Relaxed structures: MnNi2Al

In MnNi2Al, every Ni atom was replaced by Co or Cu. Each began in the structure of MnNi2Al, and the atoms and the lattice relaxed within its symmetry.

MnNi2Al (Fm-3m), spin-polarized, relaxed in LDA (our DFT code):
{"group": "Fm-3m", "cell": {"a": 5.639}, "sites": [["Al", "4b", 0, 0, 0.5], ["Mn", "4a", 0, 0, 0], ["Ni", "8c", 0.25, 0.25, 0.25]]}

MnNi2Al (Fm-3m), spin-polarized, relaxed in TM (VASP):
{"group": "Fm-3m", "cell": {"a": 5.72}, "sites": [["Al", "4b", 0, 0, 0.5], ["Mn", "4a", 0, 0, 0], ["Ni", "8c", 0.25, 0.25, 0.25]]}

MnNi2Al (Fm-3m), spin-polarized, relaxed in TPSS (VASP):
{"group": "Fm-3m", "cell": {"a": 5.739}, "sites": [["Al", "4b", 0, 0, 0.5], ["Mn", "4a", 0, 0, 0], ["Ni", "8c", 0.25, 0.25, 0.25]]}

MnNi2Al (Fm-3m), spin-polarized, relaxed in vdW-DF-C09 (SIESTA):
{"group": "Fm-3m", "cell": {"a": 5.726}, "sites": [["Al", "4b", 0, 0, 0.5], ["Mn", "4a", 0, 0, 0], ["Ni", "8c", 0.25, 0.25, 0.25]]}

MnCo2Al (Fm-3m), spin-polarized, relaxed in TM (VASP):
{"group": "Fm-3m", "cell": {"a": 5.633}, "sites": [["Al", "4b", 0, 0, 0.5], ["Co", "8c", 0.25, 0.25, 0.25], ["Mn", "4a", 0, 0, 0]]}

MnCo2Al (Fm-3m), spin-polarized, relaxed in TPSS (VASP):
{"group": "Fm-3m", "cell": {"a": 5.646}, "sites": [["Al", "4b", 0, 0, 0.5], ["Co", "8c", 0.25, 0.25, 0.25], ["Mn", "4a", 0, 0, 0]]}

MnCo2Al (Fm-3m), spin-polarized, relaxed in vdW-DF-C09 (SIESTA):
{"group": "Fm-3m", "cell": {"a": 5.646}, "sites": [["Al", "4b", 0, 0, 0.5], ["Co", "8c", 0.25, 0.25, 0.25], ["Mn", "4a", 0, 0, 0]]}

MnCu2Al (Fm-3m), spin-polarized, relaxed in TM (VASP):
{"group": "Fm-3m", "cell": {"a": 5.84}, "sites": [["Al", "4b", 0, 0, 0.5], ["Cu", "8c", 0.25, 0.25, 0.25], ["Mn", "4a", 0, 0, 0]]}

MnCu2Al (Fm-3m), spin-polarized, relaxed in TPSS (VASP):
{"group": "Fm-3m", "cell": {"a": 5.872}, "sites": [["Al", "4b", 0, 0, 0.5], ["Cu", "8c", 0.25, 0.25, 0.25], ["Mn", "4a", 0, 0, 0]]}

MnCu2Al (Fm-3m), spin-polarized, relaxed in HISS (our DFT code):
{"group": "Fm-3m", "cell": {"a": 6.032}, "sites": [["Al", "4b", 0, 0, 0.5], ["Cu", "8c", 0.25, 0.25, 0.25], ["Mn", "4a", 0, 0, 0]]}

MnCu2Al (Fm-3m), spin-polarized, relaxed in vdW-DF-C09 (SIESTA):
{"group": "Fm-3m", "cell": {"a": 5.839}, "sites": [["Al", "4b", 0, 0, 0.5], ["Cu", "8c", 0.25, 0.25, 0.25], ["Mn", "4a", 0, 0, 0]]}

MnCu2Al (Fm-3m), held on the lattice of MnNi2Al, spin-polarized, relaxed in r2SCAN (our DFT code):
{"group": "Fm-3m", "cell": {"a": 5.765}, "sites": [["Al", "4b", 0, 0, 0.5], ["Cu", "8c", 0.25, 0.25, 0.25], ["Mn", "4a", 0, 0, 0]]}

MnCu2Al (Fm-3m), held on the lattice of MnNi2Al, spin-polarized, relaxed in PBEsol (VASP):
{"group": "Fm-3m", "cell": {"a": 5.712}, "sites": [["Al", "4b", 0, 0, 0.5], ["Cu", "8c", 0.25, 0.25, 0.25], ["Mn", "4a", 0, 0, 0]]}

MnCu2Al (Fm-3m), held on the lattice of MnNi2Al, spin-polarized, relaxed in LDA (our DFT code):
{"group": "Fm-3m", "cell": {"a": 5.64}, "sites": [["Al", "4b", 0, 0, 0.5], ["Cu", "8c", 0.25, 0.25, 0.25], ["Mn", "4a", 0, 0, 0]]}

MnCu2Al (Fm-3m), held on the lattice of MnNi2Al, spin-polarized, relaxed in TM (VASP):
{"group": "Fm-3m", "cell": {"a": 5.72}, "sites": [["Al", "4b", 0, 0, 0.5], ["Cu", "8c", 0.25, 0.25, 0.25], ["Mn", "4a", 0, 0, 0]]}

MnCu2Al (Fm-3m), held on the lattice of MnNi2Al, spin-polarized, relaxed in TPSS (VASP):
{"group": "Fm-3m", "cell": {"a": 5.738}, "sites": [["Al", "4b", 0, 0, 0.5], ["Cu", "8c", 0.25, 0.25, 0.25], ["Mn", "4a", 0, 0, 0]]}

MnCu2Al (Fm-3m), held on the lattice of MnNi2Al, spin-polarized, relaxed in HISS (our DFT code):
{"group": "Fm-3m", "cell": {"a": 5.841}, "sites": [["Al", "4b", 0, 0, 0.5], ["Cu", "8c", 0.25, 0.25, 0.25], ["Mn", "4a", 0, 0, 0]]}

MnCu2Al (Fm-3m), held on the lattice of MnNi2Al, spin-polarized, relaxed in HSE06 (our DFT code):
{"group": "Fm-3m", "cell": {"a": 5.849}, "sites": [["Al", "4b", 0, 0, 0.5], ["Cu", "8c", 0.25, 0.25, 0.25], ["Mn", "4a", 0, 0, 0]]}

MnCu2Al (Fm-3m), held on the lattice of MnNi2Al, spin-polarized, relaxed in vdW-DF-C09 (SIESTA):
{"group": "Fm-3m", "cell": {"a": 5.726}, "sites": [["Al", "4b", 0, 0, 0.5], ["Cu", "8c", 0.25, 0.25, 0.25], ["Mn", "4a", 0, 0, 0]]}
